Relaxed structures: ZnS

The amount of Br in ZnS was varied, by putting it in place of one S atom (site 3 of 3) in cells of 36 and 12 atoms. In each cell the atoms and the lattice relaxed.

Br substituting for S (site 3 of 3) in ZnS (P63mc), 5.56% Br, relaxed in PBE (VASP):
{"group": "P31m", "cell": {"a": 6.731, "c": 19.117}, "sites": [["Br", "1a", 0, 0, 0.6244], ["S", "1a", 0, 0, 0.1255], ["S", "2b", "1/3", "2/3", 0.1256], ["S", "2b", "1/3", "2/3", 0.6233], ["S", "3c", 0, 0.3322, 0.29], ["S", "3c", 0, 0.3331, 0.9605], ["S", "3c", 0, 0.6628, 0.455], ["S", "3c", 0, 0.6667, 0.7951], ["Zn", "1a", 0, 0, 0.0018], ["Zn", "1a", 0, 0, 0.4813], ["Zn", "2b", "1/3", "2/3", 0.0018], ["Zn", "2b", "1/3", "2/3", 0.4962], ["Zn", "3c", 0, 0.3332, 0.1658], ["Zn", "3c", 0, 0.3346, 0.8376], ["Zn", "3c", 0, 0.6282, 0.6743], ["Zn", "3c", 0, 0.6644, 0.3294]]}

Br substituting for S (site 3 of 3) in ZnS (P63mc), 16.7% Br, spin-polarized, relaxed in PBE (VASP):
12
Lattice="3.8644 0 0 -1.9322 3.3467 0 0 0 20.1258" pbc="T T T"
Zn 0 0 0.181
S 0 0 2.559
Zn 0 2.231 3.324
S 0 2.231 5.697
Zn 1.932 1.116 6.461
S 1.932 1.116 8.838
Zn 0 0 9.578
Br 0 0 12.102
Zn 1.932 1.116 13.907
S 1.932 1.116 16.382
Zn 0 2.231 17.161
S 0 2.231 19.535
